Relaxed structures: BiSbSeTe2

One point defect at a time was put into a sheet of BiSbSeTe2: Sb vacancy (site 1 of 3); Sb vacancy (site 3 of 3). The perfect cell has 30 atoms. Its lattice was held, and the atoms relaxed.

A sheet of BiSbSeTe2, relaxed in r2SCAN:
30
Lattice="2.1309 11.0988 0 -8.5238 0 0 0 0 20.3225" pbc="T T F"
Te -6.392 1.239 6.551
Te -2.131 1.239 6.551
Te -4.261 5.005 6.603
Te 0 5.005 6.603
Te -6.392 8.557 6.63
Te -2.131 8.557 6.63
Bi -4.261 0.004 8.334
Bi 0.001 0.004 8.334
Sb -4.26 7.375 8.338
Sb 0.002 7.375 8.338
Bi -6.391 3.699 8.357
Bi -2.129 3.699 8.357
Se -4.261 2.458 10.195
Se 0 2.458 10.195
Se -6.393 6.169 10.193
Se -2.131 6.169 10.193
Se -4.262 9.869 10.196
Se 0 9.869 10.196
Sb -6.395 1.25 12.026
Sb -2.133 1.25 12.026
Sb -4.264 4.948 12.002
Sb -0.003 4.948 12.002
Bi -6.394 8.623 12.012
Bi -2.132 8.623 12.012
Te -4.262 0.078 13.744
Te 0 0.078 13.744
Te -6.393 3.705 13.694
Te -2.131 3.705 13.694
Te -4.263 7.312 13.77
Te -0.001 7.312 13.77

A sheet of BiSbSeTe2, relaxed in PBEsol:
30
Lattice="2.1039 10.9572 0 -8.4156 0 0 0 0 20.3225" pbc="T T F"
Te -6.312 1.223 6.556
Te -2.104 1.223 6.556
Te -4.208 4.956 6.622
Te 0 4.956 6.622
Te -6.312 8.439 6.661
Te -2.104 8.439 6.661
Bi -6.311 10.956 8.349
Bi -2.103 10.956 8.349
Bi -6.31 3.654 8.366
Bi -2.102 3.654 8.366
Sb -4.206 7.291 8.402
Sb 0.002 7.291 8.402
Se -4.208 2.43 10.208
Se 0 2.43 10.208
Se -6.312 6.091 10.189
Se -2.104 6.091 10.189
Se -4.208 9.742 10.192
Se 0 9.742 10.192
Sb -6.313 1.231 11.977
Sb -2.105 1.231 11.977
Sb -4.209 4.875 11.958
Sb -0.002 4.875 11.958
Bi -6.313 8.517 12.016
Bi -2.105 8.517 12.016
Te -4.208 0.086 13.725
Te 0 0.086 13.725
Te -6.311 3.654 13.661
Te -2.104 3.654 13.661
Te -4.208 7.207 13.763
Te 0 7.207 13.763

A sheet of BiSbSeTe2, relaxed in r2SCAN+D3(BJ):
30
Lattice="2.1174 11.0272 0 -8.4697 0 0 0 0 20.3225" pbc="T T F"
Te -6.352 1.231 6.547
Te -2.117 1.231 6.547
Te -4.234 4.973 6.604
Te 0 4.973 6.604
Te -6.352 8.502 6.631
Te -2.117 8.502 6.631
Bi -4.234 0.004 8.337
Bi 0.001 0.004 8.337
Sb -4.232 7.33 8.348
Sb 0.002 7.33 8.348
Bi -6.351 3.674 8.362
Bi -2.116 3.674 8.362
Se -4.235 2.443 10.201
Se 0 2.443 10.201
Se -6.352 6.13 10.191
Se -2.118 6.13 10.191
Se -4.235 9.806 10.195
Se 0 9.806 10.195
Sb -6.354 1.24 12.019
Sb -2.119 1.24 12.019
Sb -4.237 4.915 11.993
Sb -0.002 4.915 11.993
Bi -6.353 8.568 12.01
Bi -2.119 8.568 12.01
Te -4.235 0.076 13.745
Te 0 0.076 13.745
Te -6.353 3.681 13.691
Te -2.118 3.681 13.691
Te -4.235 7.266 13.772
Te -0.001 7.266 13.772

A neutral Sb vacancy (site 3 of 3) in a sheet of BiSbSeTe2, 30-atom cell, relaxed in r2SCAN (doubtful: the cell, or its vacuum, may be too small for this result):
29
Lattice="2.1309 11.0988 0 -8.5238 0 0 0 0 20.3225" pbc="T T F"
Te -6.4 1.263 6.529
Te -2.133 1.258 6.556
Te -4.26 5.051 6.58
Te 0.003 5.088 6.588
Te -6.389 8.596 6.651
Te -2.131 8.58 6.664
Bi -6.366 3.775 8.234
Bi -8.502 0.013 8.335
Bi -4.287 0.061 8.363
Bi -2.151 3.692 8.361
Sb -0.027 7.405 8.364
Sb -4.233 7.48 8.415
Se -4.218 2.508 10.139
Se -2.106 6.258 10.13
Se -0.058 2.469 10.17
Se -6.424 6.193 10.222
Se -4.265 9.823 10.156
Se 0 9.9 10.174
Sb -2.136 1.387 11.756
Sb 0.09 4.837 11.98
Bi -6.429 8.609 12.03
Bi -2.087 8.578 12.006
Sb -4.362 4.914 12.082
Te -6.399 3.649 13.599
Te -2.127 3.695 13.623
Te -0.004 7.186 13.703
Te -4.256 7.374 13.784
Te -1.367 10.927 14.03
Te 1.393 10.965 14.009

A neutral Sb vacancy (site 3 of 3) in a sheet of BiSbSeTe2, 30-atom cell, relaxed in PBEsol (doubtful: the cell, or its vacuum, may be too small for this result):
29
Lattice="2.1039 10.9572 0 -8.4156 0 0 0 0 20.3225" pbc="T T F"
Te -6.32 1.236 6.535
Te -2.109 1.245 6.571
Te -4.198 5.009 6.599
Te -0.015 5.029 6.608
Te -6.311 8.467 6.684
Te -2.1 8.474 6.684
Bi -6.297 3.716 8.263
Bi -8.393 0.016 8.362
Bi -4.238 0.049 8.375
Bi -2.121 3.657 8.379
Sb -0.02 7.318 8.406
Sb -4.184 7.368 8.451
Se -4.203 2.489 10.16
Se -0.019 2.452 10.16
Se -6.325 6.111 10.201
Se -2.091 6.133 10.172
Se -4.213 9.723 10.177
Se 0.001 9.77 10.175
Sb -2.114 1.363 11.721
Sb -4.297 4.837 12.017
Sb 0.079 4.776 11.952
Bi -6.334 8.512 12.008
Bi -2.07 8.471 11.986
Te -6.318 3.593 13.585
Te -2.097 3.636 13.598
Te 0.001 7.106 13.695
Te -4.201 7.267 13.762
Te -1.358 10.804 13.979
Te 1.398 10.844 13.967

A neutral Sb vacancy (site 3 of 3) in a sheet of BiSbSeTe2, 30-atom cell, relaxed in r2SCAN+D3(BJ) (doubtful: the cell, or its vacuum, may be too small for this result):
29
Lattice="2.1174 11.0272 0 -8.4697 0 0 0 0 20.3225" pbc="T T F"
Te -6.36 1.255 6.523
Te -2.121 1.256 6.558
Te -4.229 5.028 6.59
Te -0.003 5.052 6.591
Te -6.349 8.537 6.652
Te -2.119 8.53 6.667
Bi -6.331 3.745 8.249
Bi -8.447 0.017 8.341
Bi -4.264 0.058 8.367
Bi -2.135 3.674 8.371
Sb -4.21 7.426 8.427
Sb -0.022 7.361 8.369
Se -2.099 6.209 10.141
Se -0.037 2.449 10.168
Se -4.211 2.494 10.153
Se -6.377 6.154 10.214
Se -4.237 9.785 10.175
Se -0.001 9.836 10.171
Sb -2.125 1.374 11.745
Sb 0.091 4.799 11.975
Bi -2.081 8.524 12.002
Bi -6.381 8.561 12.027
Sb -4.333 4.871 12.065
Te -6.356 3.58 13.578
Te -2.112 3.669 13.617
Te 0 7.137 13.703
Te -4.232 7.326 13.785
Te -1.366 10.873 14.014
Te 1.399 10.91 13.997
